Relaxed structures: NbWGe2Si2

Films of NbWGe2Si2 with (010) faces were cut to different thicknesses. Each has the bulk's composition, and bare surfaces. Indices refer to the conventional cell of the ordered crystal (Amm2). The in-plane lattice was held at the bulk's, and all atoms relaxed.

The (010) surface of NbWGe2Si2 (Amm2), 4.7 Å film, relaxed in PBE (GPAW):
12
Lattice="8.2175 0 0 0 4.6878 0 0 0 15.3452" pbc="T T F"
Ge 1.557 0 6.083
Si 6.58 0 6.375
Ge 2.82 2.344 6.358
Nb 8.146 2.344 6.507
Si 5.508 2.344 6.732
W 4.15 0 7.071
W 0.042 0 8.274
Si 1.399 2.344 8.613
Nb 4.037 2.344 8.838
Si 2.471 0 8.97
Ge 6.928 2.344 8.987
Ge 5.666 0 9.262

The (010) surface of NbWGe2Si2 (Amm2), 7.0 Å film, relaxed in PBE (GPAW):
18
Lattice="8.2175 0 0 0 4.6878 0 0 0 17.6904" pbc="T T F"
Ge 2.953 2.344 6.18
Ge 1.297 0 6.407
Si 5.465 2.344 6.517
Nb 8.16 2.344 6.547
Si 6.818 0 6.603
W 4.145 0 6.714
W 0.008 0 8.845
Si 2.707 0 8.845
Ge 5.465 0 8.845
Si 1.313 2.344 8.845
Nb 4.035 2.344 8.845
Ge 6.866 2.344 8.845
W 4.145 0 10.977
Si 6.818 0 11.087
Nb 8.16 2.344 11.144
Si 5.465 2.344 11.173
Ge 1.297 0 11.283
Ge 2.953 2.344 11.511

The (010) surface of NbWGe2Si2 (Amm2), 9.4 Å film, relaxed in PBE (GPAW):
24
Lattice="8.2175 0 0 0 4.6878 0 0 0 20.0357" pbc="T T F"
Ge 2.951 2.344 6.242
Ge 1.274 0 6.356
Si 5.478 2.344 6.531
Nb 8.138 2.344 6.475
Si 6.801 0 6.639
W 4.19 0 6.696
Si 1.335 2.344 8.726
Si 2.728 0 8.777
Nb 4.071 2.344 8.846
Ge 6.861 2.344 8.837
W 0.015 0 8.864
Ge 5.462 0 8.919
Ge 1.353 0 11.116
W 4.124 0 11.172
Ge 2.753 2.344 11.198
Nb 8.18 2.344 11.19
Si 6.837 0 11.259
Si 5.444 2.344 11.309
W 0.081 0 13.34
Si 2.693 0 13.396
Si 1.369 2.344 13.505
Nb 4.029 2.344 13.56
Ge 5.383 0 13.68
Ge 7.06 2.344 13.794
